Relaxed structures: Ti4CSb2N

In Ti4CSb2N, every Sb atom was replaced by P or As. Each began in the structure of Ti4CSb2N, and the atoms and the lattice relaxed within its symmetry.

Ti4CSb2N (P-3m1), relaxed in PBEsol (our DFT code):
{"group": "P-3m1", "cell": {"a": 3.214, "c": 12.826}, "sites": [["C", "1a", 0, 0, 0], ["N", "1b", 0, 0, 0.5], ["Sb", "2d", "1/3", "2/3", 0.7465], ["Ti", "2d", "1/3", "2/3", 0.0839], ["Ti", "2d", "1/3", "2/3", 0.422]]}

Ti4CSb2N (P-3m1), relaxed in mBEEF (VASP):
{"group": "P-3m1", "cell": {"a": 3.225, "c": 12.816}, "sites": [["C", "1a", 0, 0, 0], ["N", "1b", 0, 0, 0.5], ["Sb", "2d", "1/3", "2/3", 0.7467], ["Ti", "2d", "1/3", "2/3", 0.0846], ["Ti", "2d", "1/3", "2/3", 0.4207]]}

Ti4CSb2N (P-3m1), relaxed in r2SCAN+SOC (our DFT code):
{"group": "P-3m1", "cell": {"a": 3.251, "c": 12.856}, "sites": [["C", "1a", 0, 0, 0], ["N", "1b", 0, 0, 0.5], ["Sb", "2d", "1/3", "2/3", 0.7463], ["Ti", "2d", "1/3", "2/3", 0.084], ["Ti", "2d", "1/3", "2/3", 0.4219]]}

Ti4CP2N (P-3m1), relaxed in mBEEF (VASP):
{"group": "P-3m1", "cell": {"a": 3.163, "c": 11.308}, "sites": [["C", "1a", 0, 0, 0], ["N", "1b", 0, 0, 0.5], ["P", "2d", "1/3", "2/3", 0.7475], ["Ti", "2d", "1/3", "2/3", 0.1022], ["Ti", "2d", "1/3", "2/3", 0.4005]]}

Ti4CAs2N (P-3m1), relaxed in PBEsol (our DFT code):
{"group": "P-3m1", "cell": {"a": 3.152, "c": 11.819}, "sites": [["As", "2d", "1/3", "2/3", 0.747], ["C", "1a", 0, 0, 0], ["N", "1b", 0, 0, 0.5], ["Ti", "2d", "1/3", "2/3", 0.0954], ["Ti", "2d", "1/3", "2/3", 0.4094]]}

Ti4CAs2N (P-3m1), relaxed in mBEEF (VASP):
{"group": "P-3m1", "cell": {"a": 3.173, "c": 11.778}, "sites": [["As", "2d", "1/3", "2/3", 0.7471], ["C", "1a", 0, 0, 0], ["N", "1b", 0, 0, 0.5], ["Ti", "2d", "1/3", "2/3", 0.0964], ["Ti", "2d", "1/3", "2/3", 0.4076]]}

Ti4CAs2N (P-3m1), relaxed in r2SCAN+SOC (our DFT code):
{"group": "P-3m1", "cell": {"a": 3.201, "c": 11.761}, "sites": [["As", "2d", "1/3", "2/3", 0.7469], ["C", "1a", 0, 0, 0], ["N", "1b", 0, 0, 0.5], ["Ti", "2d", "1/3", "2/3", 0.0964], ["Ti", "2d", "1/3", "2/3", 0.4081]]}

Ti4CAs2N (P-3m1), held on the lattice of Ti4CSb2N, relaxed in r2SCAN (our DFT code):
{"group": "P-3m1", "cell": {"a": 3.251, "c": 12.858}, "sites": [["As", "2d", "1/3", "2/3", 0.7447], ["C", "1a", 0, 0, 0], ["N", "1b", 0, 0, 0.5], ["Ti", "2d", "1/3", "2/3", 0.0903], ["Ti", "2d", "1/3", "2/3", 0.4129]]}

Ti4CAs2N (P-3m1), held on the lattice of Ti4CSb2N, relaxed in PBEsol (our DFT code):
{"group": "P-3m1", "cell": {"a": 3.214, "c": 12.826}, "sites": [["As", "2d", "1/3", "2/3", 0.7455], ["C", "1a", 0, 0, 0], ["N", "1b", 0, 0, 0.5], ["Ti", "2d", "1/3", "2/3", 0.09], ["Ti", "2d", "1/3", "2/3", 0.414]]}

Ti4CAs2N (P-3m1), held on the lattice of Ti4CSb2N, relaxed in mBEEF (VASP):
{"group": "P-3m1", "cell": {"a": 3.225, "c": 12.815}, "sites": [["As", "2d", "1/3", "2/3", 0.7454], ["C", "1a", 0, 0, 0], ["N", "1b", 0, 0, 0.5], ["Ti", "2d", "1/3", "2/3", 0.0911], ["Ti", "2d", "1/3", "2/3", 0.4112]]}

Ti4CAs2N (P-3m1), held on the lattice of Ti4CSb2N, relaxed in r2SCAN+SOC (our DFT code):
{"group": "P-3m1", "cell": {"a": 3.251, "c": 12.855}, "sites": [["As", "2d", "1/3", "2/3", 0.7448], ["C", "1a", 0, 0, 0], ["N", "1b", 0, 0, 0.5], ["Ti", "2d", "1/3", "2/3", 0.0904], ["Ti", "2d", "1/3", "2/3", 0.4129]]}
